Relaxed structures: Ta2Se

In Ta2Se, a fraction x of the Ta atoms was replaced by Nb. Every composition used one cell of 12 atoms with 8 of these sites, and the atoms and the lattice relaxed.

Ta2Se (P4/nmm), relaxed in HSE06+D3(BJ) (our DFT code):
{"group": "P4/nmm", "origin": 2, "cell": {"a": 3.325, "c": 9.39}, "sites": [["Se", "2c", 0.25, 0.25, 0.6203], ["Ta", "2c", 0.25, 0.25, 0.2573], ["Ta", "2c", 0.25, 0.25, 0.9185]]}

Ta5Nb3Se4 (I4mm), relaxed in rVV10 (our DFT code):
{"group": "I4mm", "cell": {"a": 4.831, "c": 20.288}, "sites": [["Nb", "2a", 0, 0, 0.37], ["Nb", "4b", 0, 0.5, 0.1298], ["Se", "2a", 0, 0, 0.0697], ["Se", "2a", 0, 0, 0.5701], ["Se", "4b", 0, 0.5, 0.4306], ["Ta", "2a", 0, 0, 0.212], ["Ta", "2a", 0, 0, 0.7125], ["Ta", "2a", 0, 0, 0.8692], ["Ta", "4b", 0, 0.5, 0.2879]]}

Ta5Nb3Se4 (I4mm), relaxed in BEEF-vdW (VASP):
{"group": "I4mm", "cell": {"a": 4.807, "c": 20.516}, "sites": [["Nb", "2a", 0, 0, 0.368], ["Nb", "4b", 0, 0.5, 0.1317], ["Se", "2a", 0, 0, 0.0729], ["Se", "2a", 0, 0, 0.5734], ["Se", "4b", 0, 0.5, 0.4274], ["Ta", "2a", 0, 0, 0.2125], ["Ta", "2a", 0, 0, 0.713], ["Ta", "2a", 0, 0, 0.8672], ["Ta", "4b", 0, 0.5, 0.2874]]}

TaNbSe (P4/nmm), relaxed in r2SCAN+D3(BJ) (our DFT code):
{"group": "P4/nmm", "origin": 2, "cell": {"a": 3.371, "c": 9.84}, "sites": [["Nb", "2c", 0.25, 0.25, 0.7531], ["Se", "2c", 0.25, 0.25, 0.3644], ["Ta", "2c", 0.25, 0.25, 0.0777]]}

TaNbSe (P4/nmm), relaxed in rVV10 (our DFT code):
{"group": "P4/nmm", "origin": 2, "cell": {"a": 3.418, "c": 10.136}, "sites": [["Nb", "2c", 0.25, 0.25, 0.2408], ["Se", "2c", 0.25, 0.25, 0.6391], ["Ta", "2c", 0.25, 0.25, 0.9241]]}

TaNbSe (P4/nmm), relaxed in BEEF-vdW (VASP):
{"group": "P4/nmm", "origin": 2, "cell": {"a": 3.399, "c": 10.241}, "sites": [["Nb", "2c", 0.25, 0.25, 0.2372], ["Se", "2c", 0.25, 0.25, 0.6453], ["Ta", "2c", 0.25, 0.25, 0.925]]}

TaNbSe (P4/nmm), relaxed in HSE06+D3(BJ) (our DFT code):
{"group": "P4/nmm", "origin": 2, "cell": {"a": 3.327, "c": 9.279}, "sites": [["Nb", "2c", 0.25, 0.25, 0.265], ["Se", "2c", 0.25, 0.25, 0.6168], ["Ta", "2c", 0.25, 0.25, 0.9166]]}

TaNb3Se2 (P4mm), relaxed in r2SCAN+D3(BJ) (our DFT code):
{"group": "P4mm", "cell": {"a": 3.376, "c": 9.859}, "sites": [["Nb", "1a", 0, 0, 0.2451], ["Nb", "1b", 0.5, 0.5, 0.0776], ["Nb", "1b", 0.5, 0.5, 0.7538], ["Se", "1a", 0, 0, 0.6368], ["Se", "1b", 0.5, 0.5, 0.3632], ["Ta", "1a", 0, 0, 0.9236]]}

TaNb3Se2 (P4mm), relaxed in rVV10 (our DFT code):
{"group": "P4mm", "cell": {"a": 3.423, "c": 10.138}, "sites": [["Nb", "1a", 0, 0, 0.2397], ["Nb", "1b", 0.5, 0.5, 0.076], ["Nb", "1b", 0.5, 0.5, 0.7593], ["Se", "1a", 0, 0, 0.6397], ["Se", "1b", 0.5, 0.5, 0.36], ["Ta", "1a", 0, 0, 0.9253]]}

TaNb3Se2 (P4mm), relaxed in BEEF-vdW (VASP):
{"group": "P4mm", "cell": {"a": 3.403, "c": 10.238}, "sites": [["Nb", "1a", 0, 0, 0.2358], ["Nb", "1b", 0.5, 0.5, 0.0751], ["Nb", "1b", 0.5, 0.5, 0.763], ["Se", "1a", 0, 0, 0.6459], ["Se", "1b", 0.5, 0.5, 0.3539], ["Ta", "1a", 0, 0, 0.9264]]}

Nb2Se (P4/nmm), relaxed in BEEF-vdW (VASP):
{"group": "P4/nmm", "origin": 2, "cell": {"a": 3.403, "c": 10.242}, "sites": [["Nb", "2c", 0.25, 0.25, 0.0738], ["Nb", "2c", 0.25, 0.25, 0.7639], ["Se", "2c", 0.25, 0.25, 0.3536]]}
